Trigonal RbLi2BiCl6 from first principles

The starting structure is a calculated one from the Alexandria database (agm004961764).

How was it computed?
Structure relaxed by r2SCAN in our DFT code. Also run on that structure: the hybrid HSE06 (our DFT code). Relaxed separately: PBEsol (our DFT code).

Computing times, on virtual CPUs of a shared AMD EPYC server
Method | k-points | One run
r2SCAN (our DFT code) | 5×5×5 | 63 s on 1 CPU
PBEsol (our DFT code) | 5×5×5 | 36 s on 1 CPU
r2SCAN+D4 (our DFT code) | 5×5×5 | 30 s on 1 CPU
SCAN+rVV10 (VASP) | 5×5×5 | not given
HSE06 (our DFT code) | 3×3×3 | 48 s on 1 CPU
DD-r2SCANH (our DFT code) | 3×3×3 | 51 s on 2 CPUs
One run is the wall time to compute the 10-atom cell from scratch, at fixed geometry with those k-points, plus any analysis of its bands, orbitals and charges, which differs between methods. One run of DD-r2SCANH (our DFT code) leaves out the run for its permittivity.

Spin-orbit coupling is left out of the properties listed below, though the crystal holds Bi.

Where are the atoms?
The crystal is trigonal (R-3). Its primitive cell in extended XYZ format, in Å:
10
Lattice="-3.3175 5.7461 0 3.3175 5.7461 0 3.3175 -1.9154 -7.9085" pbc="T T T"
Li 3.318 5.746 -4.068
Li 0 3.831 -3.84
Cl 2.299 7.661 -2.503
Cl 1.019 1.916 -5.406
Cl -1.15 5.671 -2.503
Cl 4.467 3.906 -5.406
Cl 2.168 3.906 -2.503
Cl 1.149 5.67 -5.406
Rb 0 0 0
Bi 3.318 1.915 -3.954

Rb has 6 Cl at 3.31 Å; Li has 6 Cl at 2.55 to 2.68 Å; Bi has 6 Cl at 2.72 Å.

What does the calculation predict?
Property | r2SCAN | HSE06 | PBEsol
Band gap (eV) | 4.25 | 4.77 | 3.73
Formation energy (eV/atom) | −1.761 | n/a | −1.597
Volume per atom (Å³) | 30.15 | n/a | 29.30
Mean static permittivity | 9.4 | n/a | 8.9
Bulk modulus (GPa) | n/a | n/a | 15
Harmonic-mean electron mass (m_e) | 1.117 | n/a | 0.959

In r2SCAN the gap is nearly direct; the valence edge is mainly Cl p; the conduction edge is mainly Bi p and Cl p. The hybrid DD-r2SCANH in our DFT code disagrees on the band gap, giving 6.48 eV.

What is known of its stability?
At 0 K, r2SCAN finds no imaginary vibration at the zone centre.